Relaxed structures: K4PtP2

In K4PtP2, one K atom in 16 (6-fold site) was replaced by Sr or Ba. All runs used one cell of 28 atoms, in which the atoms and the lattice relaxed.

K4PtP2 (R-3m), relaxed in r2SCAN+rVV10:
{"group": "R-3m", "cell": {"a": 5.494, "c": 26.47}, "sites": [["K", "6c", 0, 0, 0.209], ["K", "6c", 0, 0, 0.3724], ["P", "6c", 0, 0, 0.0844], ["Pt", "3a", 0, 0, 0]]}

K4PtP2 (R-3m), relaxed in HSE06:
{"group": "R-3m", "cell": {"a": 5.581, "c": 26.638}, "sites": [["K", "6c", 0, 0, 0.2085], ["K", "6c", 0, 0, 0.3732], ["P", "6c", 0, 0, 0.0835], ["Pt", "3a", 0, 0, 0]]}

K4PtP2 (R-3m), relaxed in HSE12s:
{"group": "R-3m", "cell": {"a": 5.579, "c": 26.626}, "sites": [["K", "6c", 0, 0, 0.2083], ["K", "6c", 0, 0, 0.3731], ["P", "6c", 0, 0, 0.0834], ["Pt", "3a", 0, 0, 0]]}

Sr substituting for K (6-fold site) in K4PtP2 (R-3m), 1 in 16, relaxed in r2SCAN:
{"group": "R3m", "cell": {"a": 10.964, "c": 26.905}, "sites": [["K", "3a", 0, 0, 0.1263], ["K", "3a", 0, 0, 0.2916], ["K", "3a", 0, 0, 0.711], ["K", "9b", 0.0011, 0.5005, 0.8718], ["K", "9b", 0.0049, 0.5024, 0.707], ["K", "9b", 0.0053, 0.5027, 0.1246], ["K", "9b", 0.0091, 0.5045, 0.2942], ["P", "3a", 0, 0, 0.4151], ["P", "3a", 0, 0, 0.582], ["P", "9b", 0.017, 0.5085, 0.5845], ["P", "9b", 0.1668, 0.3336, 0.7506], ["Pt", "3a", 0, 0, 0.4986], ["Pt", "9b", 0.0178, 0.5089, 0.5006], ["Sr", "3a", 0, 0, 0.8755]]}

Sr substituting for K (6-fold site) in K4PtP2 (R-3m), 1 in 16, relaxed in PBEsol:
{"group": "R3m", "cell": {"a": 10.867, "c": 26.677}, "sites": [["K", "3a", 0, 0, 0.1255], ["K", "3a", 0, 0, 0.2917], ["K", "3a", 0, 0, 0.7112], ["K", "9b", 0.0008, 0.5004, 0.8723], ["K", "9b", 0.0047, 0.5023, 0.7071], ["K", "9b", 0.0054, 0.5027, 0.1243], ["K", "9b", 0.0088, 0.5044, 0.2939], ["P", "3a", 0, 0, 0.4148], ["P", "3a", 0, 0, 0.5826], ["P", "9b", 0.0172, 0.5086, 0.5849], ["P", "9b", 0.1668, 0.3337, 0.7502], ["Pt", "3a", 0, 0, 0.4987], ["Pt", "9b", 0.0181, 0.509, 0.5006], ["Sr", "3a", 0, 0, 0.8752]]}

Sr substituting for K (6-fold site) in K4PtP2 (R-3m), 1 in 16, relaxed in r2SCAN+rVV10:
{"group": "R3m", "cell": {"a": 10.875, "c": 26.766}, "sites": [["K", "3a", 0, 0, 0.2106], ["K", "3a", 0, 0, 0.6269], ["K", "3a", 0, 0, 0.7914], ["K", "9b", 0.0013, 0.5006, 0.3716], ["K", "9b", 0.0046, 0.5023, 0.2071], ["K", "9b", 0.0052, 0.5026, 0.6248], ["K", "9b", 0.009, 0.5045, 0.7942], ["P", "3a", 0, 0, 0.0823], ["P", "3a", 0, 0, 0.9147], ["P", "9b", 0.0161, 0.5081, 0.0849], ["P", "9b", 0.1668, 0.3336, 0.2503], ["Pt", "3a", 0, 0, 0.9985], ["Pt", "9b", 0.0171, 0.5085, 0.0006], ["Sr", "3a", 0, 0, 0.3754]]}

Sr substituting for K (6-fold site) in K4PtP2 (R-3m), 1 in 16, relaxed in HSE06:
{"group": "R3m", "cell": {"a": 11.038, "c": 26.913}, "sites": [["K", "3a", 0, 0, 0.1249], ["K", "3a", 0, 0, 0.2919], ["K", "3a", 0, 0, 0.7109], ["K", "9b", 0.002, 0.501, 0.8722], ["K", "9b", 0.0045, 0.5023, 0.1244], ["K", "9b", 0.007, 0.5035, 0.7068], ["K", "9b", 0.0089, 0.5045, 0.2942], ["P", "3a", 0, 0, 0.4156], ["P", "3a", 0, 0, 0.5814], ["P", "9b", 0.0196, 0.5098, 0.5841], ["P", "9b", 0.1668, 0.3335, 0.751], ["Pt", "3a", 0, 0, 0.4985], ["Pt", "9b", 0.0174, 0.5087, 0.5006], ["Sr", "3a", 0, 0, 0.8768]]}

Ba substituting for K (6-fold site) in K4PtP2 (R-3m), 1 in 16, relaxed in r2SCAN:
{"group": "R3m", "cell": {"a": 11.031, "c": 26.878}, "sites": [["Ba", "3a", 0, 0, 0.8732], ["K", "3a", 0, 0, 0.1267], ["K", "3a", 0, 0, 0.2921], ["K", "3a", 0, 0, 0.7088], ["K", "9b", 0.001, 0.5005, 0.8726], ["K", "9b", 0.0044, 0.5022, 0.7075], ["K", "9b", 0.0065, 0.5032, 0.1241], ["K", "9b", 0.0084, 0.5042, 0.2939], ["P", "3a", 0, 0, 0.4158], ["P", "3a", 0, 0, 0.5827], ["P", "9b", 0.0011, 0.5005, 0.417], ["P", "9b", 0.0076, 0.5038, 0.5848], ["Pt", "3a", 0, 0, 0.4993], ["Pt", "9b", 0.0104, 0.5052, 0.5005]]}

Ba substituting for K (6-fold site) in K4PtP2 (R-3m), 1 in 16, relaxed in PBEsol:
{"group": "R3m", "cell": {"a": 10.926, "c": 26.656}, "sites": [["Ba", "3a", 0, 0, 0.8734], ["K", "3a", 0, 0, 0.126], ["K", "3a", 0, 0, 0.2922], ["K", "3a", 0, 0, 0.7093], ["K", "9b", 0.0008, 0.5004, 0.873], ["K", "9b", 0.0043, 0.5021, 0.7075], ["K", "9b", 0.0064, 0.5032, 0.1238], ["K", "9b", 0.0082, 0.5041, 0.2937], ["P", "3a", 0, 0, 0.4155], ["P", "3a", 0, 0, 0.5833], ["P", "9b", 0.0008, 0.5004, 0.4166], ["P", "9b", 0.0082, 0.5041, 0.5852], ["Pt", "3a", 0, 0, 0.4994], ["Pt", "9b", 0.0117, 0.5058, 0.5005]]}

Ba substituting for K (6-fold site) in K4PtP2 (R-3m), 1 in 16, relaxed in r2SCAN+rVV10:
{"group": "R3m", "cell": {"a": 10.941, "c": 26.736}, "sites": [["Ba", "3a", 0, 0, 0.873], ["K", "3a", 0, 0, 0.1272], ["K", "3a", 0, 0, 0.292], ["K", "3a", 0, 0, 0.7085], ["K", "9b", 0.0011, 0.5005, 0.8724], ["K", "9b", 0.0042, 0.5021, 0.7076], ["K", "9b", 0.0062, 0.5031, 0.1243], ["K", "9b", 0.0079, 0.504, 0.2939], ["P", "3a", 0, 0, 0.4154], ["P", "3a", 0, 0, 0.5829], ["P", "9b", 0.0011, 0.5005, 0.4167], ["P", "9b", 0.0069, 0.5034, 0.5852], ["Pt", "3a", 0, 0, 0.4992], ["Pt", "9b", 0.0098, 0.5049, 0.5006]]}

Ba substituting for K (6-fold site) in K4PtP2 (R-3m), 1 in 16, relaxed in HSE06:
{"group": "R3m", "cell": {"a": 11.105, "c": 26.884}, "sites": [["Ba", "3a", 0, 0, 0.8749], ["K", "3a", 0, 0, 0.1251], ["K", "3a", 0, 0, 0.2922], ["K", "3a", 0, 0, 0.7091], ["K", "9b", 0.0023, 0.5011, 0.8729], ["K", "9b", 0.0056, 0.5028, 0.1238], ["K", "9b", 0.0064, 0.5032, 0.7072], ["K", "9b", 0.0085, 0.5042, 0.2941], ["P", "3a", 0, 0, 0.4162], ["P", "3a", 0, 0, 0.5821], ["P", "9b", 0.0008, 0.5004, 0.4174], ["P", "9b", 0.0103, 0.5052, 0.5845], ["Pt", "3a", 0, 0, 0.4992], ["Pt", "9b", 0.0108, 0.5054, 0.5005]]}

Ba substituting for K (6-fold site) in K4PtP2 (R-3m), 1 in 16, relaxed in HSE12s:
{"group": "R3m", "cell": {"a": 11.102, "c": 26.868}, "sites": [["Ba", "3a", 0, 0, 0.8752], ["K", "3a", 0, 0, 0.125], ["K", "3a", 0, 0, 0.2923], ["K", "3a", 0, 0, 0.7089], ["K", "9b", 0.0024, 0.5012, 0.8728], ["K", "9b", 0.0055, 0.5027, 0.1239], ["K", "9b", 0.0065, 0.5032, 0.707], ["K", "9b", 0.0086, 0.5043, 0.2943], ["P", "3a", 0, 0, 0.4164], ["P", "3a", 0, 0, 0.582], ["P", "9b", 0.0007, 0.5004, 0.4175], ["P", "9b", 0.0104, 0.5052, 0.5843], ["Pt", "3a", 0, 0, 0.4992], ["Pt", "9b", 0.0106, 0.5053, 0.5005]]}
